Relaxed structures: CdZnSiO4

One point defect at a time was put into CdZnSiO4: Cd-on-Si antisite; Si-on-Cd antisite; Si interstitial. The perfect cell has 28 atoms. Its lattice was held, and the atoms relaxed.

A neutral Cd-on-Si antisite in CdZnSiO4 (I212121), 28-atom cell, spin-polarized, relaxed in PBEsol (VASP):
28
Lattice="-6.7127 0 0 0 -7.0375 0 0 0 7.4242" pbc="T T T"
Cd -5.038 -4.578 0.135
O -3.377 -0.046 0.15
O -3.131 -3.566 0.42
Zn -0.112 -1.823 0.404
O -5.203 -1.974 1.454
O -1.465 -2.104 1.78
O -1.465 -4.933 1.932
Si -2.314 -3.519 1.856
Cd -4.659 0 1.856
O -5.203 -5.063 2.258
Zn -0.112 -5.214 3.309
O -3.131 -3.471 3.292
O -3.377 -6.992 3.562
Cd -5.038 -2.46 3.577
Cd -1.639 -1.174 3.755
O -6.567 -6.976 4.168
Zn -3.427 -5.197 4.247
O -0.139 -3.449 4.19
O -1.868 -4.918 5.431
O -4.836 -1.429 5.536
O -4.836 -5.609 5.601
Si -1.024 -3.519 5.568
Si -5.664 0 5.568
O -1.868 -2.119 5.706
O -0.139 -3.588 6.947
Zn -3.427 -1.841 6.889
O -6.567 -0.062 6.968
Cd -1.639 -5.863 7.381

A neutral Si-on-Cd antisite in CdZnSiO4 (I212121), 28-atom cell, relaxed in PBEsol (VASP):
28
Lattice="-6.7127 0 0 0 -7.0375 0 0 0 7.4242" pbc="T T T"
Si -1.678 -6.28 0
Cd -5.035 -4.531 0
O -3.486 -6.666 0.437
O -3.337 -3.224 0.49
Zn -0.151 -1.528 0.593
O -1.51 -5.134 1.359
Si -2.346 -3.664 1.708
O -5.227 -1.241 1.828
Si -4.335 -6.89 1.886
O -5.26 -5.536 1.99
O -1.22 -2.499 1.958
Zn -0.09 -5.348 3.087
O -3.203 -3.827 3.123
O -3.294 -6.954 3.172
Cd -5.035 -2.487 3.712
Cd -1.678 -1.321 3.712
O -0.062 -6.954 4.252
Zn -3.266 -5.348 4.337
O -0.154 -3.827 4.302
O -4.809 -5.536 5.434
Si -5.734 -6.89 5.538
O -2.137 -2.499 5.466
O -4.842 -1.241 5.596
Si -1.01 -3.664 5.716
O -1.846 -5.134 6.066
Zn -3.206 -1.528 6.832
O -0.019 -3.224 6.934
O -6.583 -6.666 6.987

A neutral Si interstitial in CdZnSiO4 (I212121), 28-atom cell, relaxed in PBEsol (VASP):
29
Lattice="-6.7127 0 0 0 -7.0375 0 0 0 7.4242" pbc="T T T"
Cd -5.435 -4.814 0.119
O -3.62 -3.537 0.4
Zn -6.557 -1.753 0.645
O -3.367 -0.27 0.604
O -1.322 -4.733 1.168
Si -2.362 -3.497 1.43
O -1.552 -2.06 1.492
O -5.265 -6.036 1.945
O -5.14 -1.609 2.041
Si -4.181 -0.279 1.986
O -2.879 -3.722 2.99
O -3.278 -6.975 3.316
Zn -1.148 -4.648 3.284
Si -5.854 -5.525 3.445
Cd -1.432 -1.024 3.532
Cd -4.899 -2.929 3.833
O -0.383 -2.868 4.1
O -6.192 -6.953 4.308
Zn -3.578 -5.184 4.382
O -1.911 -4.558 5.45
Si -1.048 -3.127 5.592
O -4.78 -1.648 5.6
O -1.906 -1.748 5.76
Si -5.439 -0.193 5.762
O -4.361 -6.019 5.996
O -6.645 -3.245 6.772
Zn -3.421 -1.868 6.916
Cd -1.873 -6.138 7.012
O -6.529 -0.077 6.988
